Relaxed structures: In2Ga2STe3

One point defect at a time was put into In2Ga2STe3: Te-on-In antisite (next to 3 S and 3 Te); Ga-on-Te antisite (next to 6 Ga); Te vacancy (next to 6 In). The perfect cell has 32 atoms. Its lattice was held, and the atoms relaxed.

In2Ga2STe3 (R3m), relaxed in r2SCAN:
{"group": "R3m", "cell": {"a": 4.195, "c": 41.175}, "sites": [["Ga", "3a", 0, 0, 0.2531], ["Ga", "3a", 0, 0, 0.5053], ["In", "3a", 0, 0, 0.7504], ["In", "3a", 0, 0, 0.9912], ["S", "3a", 0, 0, 0.6268], ["Te", "3a", 0, 0, 0.1253], ["Te", "3a", 0, 0, 0.3719], ["Te", "3a", 0, 0, 0.876]]}

In2Ga2STe3 (R3m), relaxed in PBEsol:
{"group": "R3m", "cell": {"a": 4.142, "c": 40.396}, "sites": [["Ga", "3a", 0, 0, 0.2543], ["Ga", "3a", 0, 0, 0.5051], ["In", "3a", 0, 0, 0.7504], ["In", "3a", 0, 0, 0.9903], ["S", "3a", 0, 0, 0.6235], ["Te", "3a", 0, 0, 0.1279], ["Te", "3a", 0, 0, 0.3718], ["Te", "3a", 0, 0, 0.8769]]}

A neutral Te-on-In antisite (next to 3 S and 3 Te) in In2Ga2STe3 (R3m), 32-atom cell, relaxed in r2SCAN:
{"group": "R3m", "cell": {"a": 8.39, "c": 41.175}, "sites": [["Ga", "3a", 0, 0, 0.2579], ["Ga", "3a", 0, 0, 0.5076], ["Ga", "9b", 0.0023, 0.5012, 0.2536], ["Ga", "9b", 0.0033, 0.5016, 0.5058], ["In", "3a", 0, 0, 0.7511], ["In", "9b", 0.0026, 0.5013, 0.9905], ["In", "9b", 0.1668, 0.3336, 0.0841], ["S", "3a", 0, 0, 0.6263], ["S", "9b", 0.1889, 0.3779, 0.9558], ["Te", "3a", 0, 0, 0.1252], ["Te", "3a", 0, 0, 0.3718], ["Te", "3a", 0, 0, 0.8767], ["Te", "3a", 0, 0, 0.9941], ["Te", "9b", 0.0052, 0.5026, 0.371], ["Te", "9b", 0.006, 0.503, 0.8764], ["Te", "9b", 0.1669, 0.3338, 0.4592]]}

A neutral Te-on-In antisite (next to 3 S and 3 Te) in In2Ga2STe3 (R3m), 32-atom cell, relaxed in PBEsol:
{"group": "R3m", "cell": {"a": 8.285, "c": 40.396}, "sites": [["Ga", "3a", 0, 0, 0.2557], ["Ga", "3a", 0, 0, 0.5064], ["Ga", "9b", 0.0016, 0.5008, 0.2549], ["Ga", "9b", 0.0033, 0.5016, 0.5056], ["In", "3a", 0, 0, 0.7508], ["In", "9b", 0.0007, 0.5004, 0.7506], ["In", "9b", 0.0025, 0.5013, 0.9901], ["S", "3a", 0, 0, 0.6242], ["S", "9b", 0.1851, 0.3702, 0.9546], ["Te", "3a", 0, 0, 0.1274], ["Te", "3a", 0, 0, 0.3717], ["Te", "3a", 0, 0, 0.8779], ["Te", "3a", 0, 0, 0.9914], ["Te", "9b", 0.0038, 0.5019, 0.3707], ["Te", "9b", 0.0053, 0.5027, 0.8771], ["Te", "9b", 0.167, 0.334, 0.4612]]}

A neutral Ga-on-Te antisite (next to 6 Ga) in In2Ga2STe3 (R3m), 32-atom cell, relaxed in r2SCAN:
{"group": "R3m", "cell": {"a": 8.39, "c": 41.175}, "sites": [["Ga", "3a", 0, 0, 0.2538], ["Ga", "3a", 0, 0, 0.5048], ["Ga", "3a", 0, 0, 0.8718], ["Ga", "9b", 0.0101, 0.505, 0.5074], ["Ga", "9b", 0.19, 0.3801, 0.5786], ["In", "3a", 0, 0, 0.7509], ["In", "3a", 0, 0, 0.9915], ["In", "9b", 0.1667, 0.3333, 0.0842], ["In", "9b", 0.1697, 0.3394, 0.3241], ["S", "3a", 0, 0, 0.6263], ["S", "9b", 0.0058, 0.5029, 0.6263], ["Te", "3a", 0, 0, 0.1313], ["Te", "3a", 0, 0, 0.3717], ["Te", "9b", 0.0013, 0.5006, 0.1273], ["Te", "9b", 0.1672, 0.3343, 0.7056], ["Te", "9b", 0.1688, 0.3375, 0.2125]]}

A neutral Ga-on-Te antisite (next to 6 Ga) in In2Ga2STe3 (R3m), 32-atom cell, relaxed in PBEsol:
{"group": "R3m", "cell": {"a": 8.285, "c": 40.396}, "sites": [["Ga", "3a", 0, 0, 0.2547], ["Ga", "3a", 0, 0, 0.5054], ["Ga", "3a", 0, 0, 0.872], ["Ga", "9b", 0.0082, 0.5041, 0.5077], ["Ga", "9b", 0.1912, 0.3825, 0.5814], ["In", "3a", 0, 0, 0.7512], ["In", "3a", 0, 0, 0.9918], ["In", "9b", 0.1679, 0.3358, 0.084], ["In", "9b", 0.1709, 0.3418, 0.3228], ["S", "3a", 0, 0, 0.6218], ["S", "9b", 0.0094, 0.5047, 0.6231], ["Te", "3a", 0, 0, 0.1327], ["Te", "3a", 0, 0, 0.3709], ["Te", "9b", 0.0016, 0.5008, 0.1292], ["Te", "9b", 0.1668, 0.3337, 0.7057], ["Te", "9b", 0.1688, 0.3376, 0.2126]]}

A neutral Te vacancy (next to 6 In) in In2Ga2STe3 (R3m), 32-atom cell, relaxed in r2SCAN:
{"group": "R3m", "cell": {"a": 8.39, "c": 41.175}, "sites": [["Ga", "3a", 0, 0, 0.2569], ["Ga", "3a", 0, 0, 0.509], ["Ga", "9b", 0.1788, 0.3576, 0.8353], ["Ga", "9b", 0.1885, 0.377, 0.5849], ["In", "3a", 0, 0, 0.7538], ["In", "3a", 0, 0, 0.9942], ["In", "9b", 0.17, 0.34, 0.324], ["In", "9b", 0.2047, 0.4094, 0.075], ["S", "3a", 0, 0, 0.6241], ["S", "9b", 0.0492, 0.5246, 0.6198], ["Te", "3a", 0, 0, 0.1296], ["Te", "3a", 0, 0, 0.8744], ["Te", "9b", 0.0059, 0.503, 0.1334], ["Te", "9b", 0.1674, 0.3348, 0.2143], ["Te", "9b", 0.1691, 0.3381, 0.7089]]}

A neutral Te vacancy (next to 6 In) in In2Ga2STe3 (R3m), 32-atom cell, relaxed in PBEsol:
{"group": "R3m", "cell": {"a": 8.285, "c": 40.396}, "sites": [["Ga", "3a", 0, 0, 0.009], ["Ga", "3a", 0, 0, 0.758], ["Ga", "9b", 0.1788, 0.3576, 0.3352], ["Ga", "9b", 0.1825, 0.365, 0.0856], ["In", "3a", 0, 0, 0.2539], ["In", "3a", 0, 0, 0.4941], ["In", "9b", 0.1686, 0.3372, 0.8241], ["In", "9b", 0.2043, 0.4085, 0.5752], ["S", "3a", 0, 0, 0.122], ["S", "9b", 0.038, 0.519, 0.1207], ["Te", "3a", 0, 0, 0.3749], ["Te", "3a", 0, 0, 0.6273], ["Te", "9b", 0.0019, 0.5009, 0.3806], ["Te", "9b", 0.0061, 0.503, 0.6332], ["Te", "9b", 0.168, 0.336, 0.2084]]}
